Computed properties of HfTi2Te2Se4 (C2/c)

This crystal was modelled from HfTi2Se6 (P-31m) by rearranging the Ti and Hf atoms into a pattern of space group P-31c, then replacing 33.3% of the Se by Te in an ordered pattern.

How was it computed?
Structure relaxed by r2SCAN+D3(BJ) in the program VASP. Also run on that structure: the hybrid HSE06+D3(BJ) (VASP). Relaxed separately: rev-vdW-DF2 (VASP).

Computing times, on virtual CPUs of a shared Intel Xeon server
Method | k-points | One run
r2SCAN+D3(BJ) (VASP) | 6×6×3 | not given
r2SCAN+D3(BJ) (GPAW) | 6×6×3 | 43 min on 8 CPUs
rev-vdW-DF2 (VASP) | 6×6×3 | not given
HSE06+D3(BJ) (VASP) | 6×6×4 | not given
One run is the wall time to compute the 18-atom cell from scratch, at fixed geometry with those k-points, plus any analysis of its bands, orbitals and charges, which differs between methods. HSE06+D3(BJ) (VASP) takes its exact exchange from every second k-point along each axis.

HSE06+D3(BJ) tends to make a metal's bands too wide and its moments too large, so a GGA is often nearer to measurement. The density of states is a broadened average over interpolated bands, and can be 20% or more from the value at the Fermi level itself.

Where are the atoms?
data_HfTi2Te2Se4
_symmetry_space_group_name_H-M 'C2/c'
_symmetry_Int_Tables_number 15
_cell_length_a 6.392
_cell_length_b 11.044
_cell_length_c 12.742
_cell_angle_alpha 90
_cell_angle_beta 90.74
_cell_angle_gamma 90
loop_
_atom_site_label
_atom_site_fract_x
_atom_site_fract_y
_atom_site_fract_z
Ti1 0 0.4895 0.25
Ti2 0 0.1636 0.25
Hf1 0 0.1636 0.75
Te1 0.3367 0.1566 0.3891
Se1 0.1581 0.3263 0.1321
Se2 0.1704 0.0026 0.1318

What does the calculation predict?
Formation energy (eV/atom): r2SCAN+D3(BJ) gives −1.202, rev-vdW-DF2 gives −1.044
Volume per atom (Å³): r2SCAN+D3(BJ) gives 24.98, rev-vdW-DF2 gives 24.47
Density of states within 0.4 eV of E_F (states/eV per atom): r2SCAN+D3(BJ) gives 0.33, HSE06+D3(BJ) gives 0.15, rev-vdW-DF2 gives 0.42

It has no band gap in r2SCAN+D3(BJ), and the states at the Fermi level are mainly Ti d. It has none in HSE06+D3(BJ) either.

What is known of its stability?
Its r2SCAN+D3(BJ) energy of mixing from HfTi2Se6 and HfTi2Te6 in the P-31c structure is +10 meV/atom.